Trigonal Ru3AgNi2 from first principles

Ru3AgNi2 was built from Ru3PtNi2 (P3m1; itself made from Ru by substitution) by replacing Pt by Ag.

The DFT code relaxed the cell in PBEsol, with the DFT code's soft PAW datasets, plane waves to 420 eV, Gaussian smearing of 0.1 eV. A copy was also relaxed with the hybrid HSE06 and the machine-learned potential PET-OMat-S.

Computing times, on virtual CPUs of a shared AMD EPYC server
Method | k-points | One run
PBEsol | 15×15×3 | 62 s on 1 CPU
HSE06 | 12×12×3 | 5.1 min on 8 CPUs
PET-OMat-S | n/a | under 1 s on 1 CPU
PBEsol+DMFT (w2dynamics) | 22×22×4 | not given
One run is the wall time to compute the 6-atom cell from scratch, at fixed geometry with those k-points, plus any analysis of its bands, orbitals and charges, which differs between methods. DMFT's k-points and times are for primitive cells, which can have fewer atoms, and one run covers its bands and all the iterations of its loop.

HSE06 tends to make a metal's bands too wide and its moments too large, so a GGA is often nearer to measurement. The density of states is a broadened average over interpolated bands, and can be 20% or more from the value at the Fermi level itself. Bulk Ru3AgNi2 was computed with parallel spins. At its relaxed geometry under PBEsol, one antiparallel start ends within 15 meV per magnetic atom, so the true order is left open.

The crystal is trigonal (P3m1). Its primitive cell in extended XYZ format, in Å:
6
Lattice="2.6711 0 0 -1.3356 2.3132 0 0 0 12.6759" pbc="T T T"
Ni 0 0 3.169
Ni 1.336 0.771 5.046
Ru 1.336 0.771 1.152
Ru 1.336 0.771 9.674
Ru 0 0 11.736
Ag 0 0 7.25

Formation energy (eV/atom): PBEsol gives 0.175, PET-OMat-S gives 0.175
Spin moment per atom (μB): PBEsol gives 0.10, HSE06 gives 0.33
Volume per atom (Å³): PBEsol gives 13.05, PET-OMat-S gives 13.58
Bulk modulus (GPa): PBEsol gives 238, PET-OMat-S gives 201
Density of states at E_F (states/eV per atom): PBEsol gives 1.10, HSE06 gives 0.41
Shear modulus (GPa): PBEsol gives 102, PET-OMat-S gives 90

It has no band gap in PBEsol, and the states at the Fermi level are mainly Ni d and Ru d. It has none in HSE06 either. r2SCAN in a DFT program has no result, as its electronic state failed the program's own checks. Dynamical mean-field theory (PBEsol+DMFT in w2dynamics; U = 8.5 eV and J = 0.93 eV on Ni d; U = 4.7 eV and J = 0.62 eV on Ru d) describes the paramagnet at 600 K. Such results depend on U and J. The paramagnet is a Fermi liquid. It has a mass enhancement of 1.9 and no large unscreened d moment.

At 0 K, PBEsol finds no imaginary vibration at the zone centre. In PBEsol it is unstable against its elements.